Relaxed structures: SnGeSeTe

Films of SnGeSeTe with (010) faces were cut to different thicknesses. Each has the bulk's composition, and bare surfaces. Indices refer to the conventional cell of the ordered crystal (Cc). The in-plane lattice was held at the bulk's, and all atoms relaxed.

The (010) surface of SnGeSeTe (Cc), 4.2 Å film, relaxed in PBEsol:
8
Lattice="7.3565 -0.0026 0 -2.2814 6.9612 0 0 0 15.1455" pbc="T T F"
Te 4.616 6 6.553
Sn 4.335 1.023 6.675
Se 2.055 2.696 6.761
Ge -0.44 4.344 6.833
Ge 3.238 4.342 8.313
Se 5.733 2.694 8.384
Sn 0.657 1.025 8.47
Te 0.937 6.002 8.593

The (010) surface of SnGeSeTe (Cc), 8.4 Å film, relaxed in PBEsol:
16
Lattice="7.3565 -0.0026 0 -2.2814 6.9612 0 0 0 19.3537" pbc="T T F"
Te 4.592 5.904 6.436
Sn 4.37 1.156 6.684
Se 2.106 2.719 6.697
Ge -0.549 4.321 6.866
Ge 3.245 4.315 8.329
Sn 0.669 0.969 8.362
Te 0.964 6.043 8.532
Se 5.735 2.698 8.577
Te 2.105 2.563 10.821
Se 4.595 6.179 10.776
Ge 4.385 0.834 11.025
Sn -0.472 4.449 10.991
Ge 0.592 0.841 12.488
Sn 3.229 4.636 12.669
Se 0.966 6.2 12.656
Te 5.732 2.424 12.917

The (010) surface of SnGeSeTe (Cc), 12.6 Å film, relaxed in PBEsol:
24
Lattice="7.3565 -0.0026 0 -2.2814 6.9612 0 0 0 23.5619" pbc="T T F"
Te 4.59 5.865 6.417
Sn 4.389 1.212 6.673
Se 2.115 2.725 6.689
Ge -0.577 4.308 6.865
Ge 3.251 4.295 8.343
Sn 0.669 0.951 8.371
Te 0.982 6.073 8.499
Se 5.733 2.707 8.626
Te 2.084 2.506 10.726
Se 4.626 6.2 10.799
Sn -0.47 4.534 10.905
Ge 4.305 0.814 11
Ge 0.627 0.816 12.562
Sn 3.208 4.533 12.657
Te 5.762 2.505 12.835
Se 0.948 6.201 12.763
Se 2.055 2.709 14.935
Te 4.66 6.072 15.063
Sn 4.347 0.949 15.191
Ge -0.427 4.296 15.219
Ge 3.101 4.307 16.697
Sn 0.711 1.213 16.889
Se 5.794 2.723 16.873
Te 0.912 5.866 17.145
